Relaxed structures: PbSnTe2

Films of PbSnTe2 with (110) faces were cut to different thicknesses. Each has the bulk's composition, and bare surfaces. Indices refer to the conventional cell of the ordered crystal (P4/mmm). On the cubic axes of the simpler crystal in which Sn and Pb aren't told apart, (110) is of the type {100}. The in-plane lattice was held at the bulk's, and all atoms relaxed.

The (110) surface of PbSnTe2 (P4/mmm), 6.4 Å film, relaxed in r2SCAN (VASP):
8
Lattice="6.4589 0 0 0 6.4588 0 0 0 16.1855" pbc="T T F"
Te 0 3.229 6.428
Te 3.229 0 6.56
Sn 3.229 3.229 6.732
Pb 0 0 6.76
Pb 0 3.229 9.425
Sn 3.229 0 9.454
Te 3.229 3.229 9.625
Te 0 0 9.758

The (110) surface of PbSnTe2 (P4/mmm), 6.4 Å film, relaxed in PBEsol (Quantum ESPRESSO):
8
Lattice="6.3688 0 0 0 6.3659 0 0 0 16.1855" pbc="T T F"
Te 0 3.183 6.383
Te 3.184 0 6.519
Pb 0 0 6.811
Sn 3.184 3.183 6.77
Sn 3.184 0 9.415
Pb 0 3.183 9.375
Te 3.184 3.183 9.666
Te 0 0 9.803

The (110) surface of PbSnTe2 (P4/mmm), 9.6 Å film, relaxed in r2SCAN (VASP):
12
Lattice="6.4589 0 0 0 6.4588 0 0 0 19.371" pbc="T T F"
Te 0 3.229 6.471
Pb 0 0 6.583
Te 3.229 0 6.568
Sn 3.229 3.229 6.66
Te 0 0 9.686
Sn 3.229 0 9.686
Pb 0 3.229 9.686
Te 3.229 3.229 9.686
Sn 3.229 3.229 12.711
Pb 0 0 12.788
Te 3.229 0 12.803
Te 0 3.229 12.9

The (110) surface of PbSnTe2 (P4/mmm), 9.6 Å film, relaxed in PBEsol (Quantum ESPRESSO):
12
Lattice="6.3688 0 0 0 6.3659 0 0 0 19.371" pbc="T T F"
Te 0 3.183 6.504
Pb 0 0 6.616
Te 3.184 0 6.601
Sn 3.184 3.183 6.685
Te 0 0 9.686
Sn 3.184 0 9.686
Pb 0 3.183 9.686
Te 3.184 3.183 9.686
Sn 3.184 3.183 12.686
Pb 0 0 12.755
Te 3.184 0 12.77
Te 0 3.183 12.867

The (110) surface of PbSnTe2 (P4/mmm), 12.7 Å film, relaxed in r2SCAN (VASP):
16
Lattice="6.4589 0 0 0 6.4588 0 0 0 22.5565" pbc="T T F"
Te 0 3.229 6.333
Te 3.229 0 6.468
Pb 0 0 6.616
Sn 3.229 3.229 6.64
Sn 3.229 0 9.409
Pb 0 3.229 9.409
Te 3.229 3.229 9.569
Te 0 0 9.653
Te 0 3.229 12.903
Te 3.229 0 12.988
Pb 0 0 13.147
Sn 3.229 3.229 13.148
Sn 3.229 0 15.916
Pb 0 3.229 15.941
Te 3.229 3.229 16.088
Te 0 0 16.224

The (110) surface of PbSnTe2 (P4/mmm), 12.7 Å film, relaxed in PBEsol (Quantum ESPRESSO):
16
Lattice="6.3688 0 0 0 6.3659 0 0 0 22.5565" pbc="T T F"
Te 0 3.183 6.373
Te 3.184 0 6.533
Pb 0 0 6.719
Sn 3.184 3.183 6.752
Pb 0 3.183 9.448
Sn 3.184 0 9.496
Te 0 0 9.749
Te 3.184 3.183 9.694
Te 0 3.183 12.807
Te 3.184 0 12.863
Pb 0 0 13.109
Sn 3.184 3.183 13.061
Sn 3.184 0 15.804
Pb 0 3.183 15.837
Te 3.184 3.183 16.024
Te 0 0 16.184
